Relaxed structures: Sc2AlN3

In Sc2AlN3, every Sc atom was replaced by Ga or In. Each began in the structure of Sc2AlN3, and the atoms and the lattice relaxed within its symmetry.

Ga2AlN3 (C2/c), relaxed in PBEsol (VASP):
{"group": "C2/c", "cell": {"a": 5.108, "b": 8.837, "c": 5.107, "beta": 109.59}, "sites": [["Al", "4e", 0, 0.4165, 0.25], ["Ga", "4e", 0, 0.0829, 0.25], ["Ga", "4e", 0, 0.249, 0.75], ["N", "4d", 0.25, 0.25, 0.5], ["N", "8f", 0.2416, 0.4195, 0.0031]]}

In2AlN3 (C2/c), unstable to distortion according to a learned potential, relaxed in PBEsol (VASP):
{"group": "C2/c", "cell": {"a": 5.497, "b": 9.56, "c": 5.438, "beta": 109.02}, "sites": [["Al", "4e", 0, 0.4258, 0.75], ["In", "4e", 0, 0.0845, 0.75], ["In", "4e", 0, 0.2492, 0.25], ["N", "4c", 0.25, 0.25, 0], ["N", "8f", 0.2215, 0.426, 0.5111]]}

Ga2AlN3 (C2/c), held on the lattice of Sc2AlN3, relaxed in PBEsol (VASP):
{"group": "C2/c", "cell": {"a": 5.309, "b": 9.282, "c": 5.316, "beta": 108.8}, "sites": [["Al", "4e", 0, 0.4169, 0.25], ["Ga", "4e", 0, 0.0824, 0.25], ["Ga", "4e", 0, 0.2479, 0.75], ["N", "4d", 0.25, 0.25, 0.5], ["N", "8f", 0.2418, 0.4198, 0.0054]]}
